Relaxed structures: PdCu

Hydrostatic pressure was applied to PdCu. The atoms and the lattice relaxed at each pressure.

PdCu (Pm-3m), relaxed in revPBE (GPAW):
{"group": "Pm-3m", "cell": {"a": 3.041}, "sites": [["Cu", "1a", 0, 0, 0], ["Pd", "1b", 0.5, 0.5, 0.5]]}

PdCu (Pm-3m), at 3 GPa, relaxed in PBEsol (VASP):
{"group": "Pm-3m", "cell": {"a": 2.947}, "sites": [["Cu", "1a", 0, 0, 0], ["Pd", "1b", 0.5, 0.5, 0.5]]}

PdCu (Pm-3m), at 3 GPa, relaxed in revPBE (GPAW):
{"group": "Pm-3m", "cell": {"a": 3.02}, "sites": [["Cu", "1a", 0, 0, 0], ["Pd", "1b", 0.5, 0.5, 0.5]]}

PdCu (Pm-3m), at 3 GPa, relaxed in r2SCAN (GPAW):
{"group": "Pm-3m", "cell": {"a": 2.972}, "sites": [["Cu", "1a", 0, 0, 0], ["Pd", "1b", 0.5, 0.5, 0.5]]}

PdCu (Pm-3m), at 6 GPa, relaxed in PBEsol (VASP):
{"group": "Pm-3m", "cell": {"a": 2.933}, "sites": [["Cu", "1a", 0, 0, 0], ["Pd", "1b", 0.5, 0.5, 0.5]]}

PdCu (Pm-3m), at 6 GPa, relaxed in revPBE (GPAW):
{"group": "Pm-3m", "cell": {"a": 3.002}, "sites": [["Cu", "1a", 0, 0, 0], ["Pd", "1b", 0.5, 0.5, 0.5]]}

PdCu (Pm-3m), at 6 GPa, relaxed in r2SCAN (GPAW):
{"group": "Pm-3m", "cell": {"a": 2.957}, "sites": [["Cu", "1a", 0, 0, 0], ["Pd", "1b", 0.5, 0.5, 0.5]]}

PdCu (Pm-3m), at 12 GPa, relaxed in PBEsol (VASP):
{"group": "Pm-3m", "cell": {"a": 2.907}, "sites": [["Cu", "1a", 0, 0, 0], ["Pd", "1b", 0.5, 0.5, 0.5]]}

PdCu (Pm-3m), at 12 GPa, relaxed in revPBE (GPAW):
{"group": "Pm-3m", "cell": {"a": 2.97}, "sites": [["Cu", "1a", 0, 0, 0], ["Pd", "1b", 0.5, 0.5, 0.5]]}

PdCu (Pm-3m), at 12 GPa, relaxed in r2SCAN (GPAW):
{"group": "Pm-3m", "cell": {"a": 2.93}, "sites": [["Cu", "1a", 0, 0, 0], ["Pd", "1b", 0.5, 0.5, 0.5]]}

PdCu (Pm-3m), at 12 GPa, relaxed in PBE (CP2K):
{"group": "Pm-3m", "cell": {"a": 2.958}, "sites": [["Cu", "1a", 0, 0, 0], ["Pd", "1b", 0.5, 0.5, 0.5]]}
